Relaxed structures: FeS

The crystal structure of FeS was changed from P63/mmc to P4/nmm or P-62c. The composition was held, and the atoms and the lattice relaxed within each structure's symmetry.

FeS (P63/mmc), unstable to distortion according to a learned potential, relaxed in rev-vdW-DF2 (VASP):
{"group": "P6_3/mmc", "cell": {"a": 3.32, "c": 5.08}, "sites": [["Fe", "2a", 0, 0, 0], ["S", "2c", "1/3", "2/3", 0.25]]}

FeS (P-62c), spin-polarized, unstable to distortion according to a learned potential, relaxed in rev-vdW-DF2 (VASP):
{"group": "P-62c", "cell": {"a": 5.787, "c": 10.49}, "sites": [["Fe", "12i", 0.0665, 0.4031, 0.6153], ["S", "2a", 0, 0, 0], ["S", "4f", "1/3", "2/3", 0.036], ["S", "6h", 0.0225, 0.6745, 0.75]]}
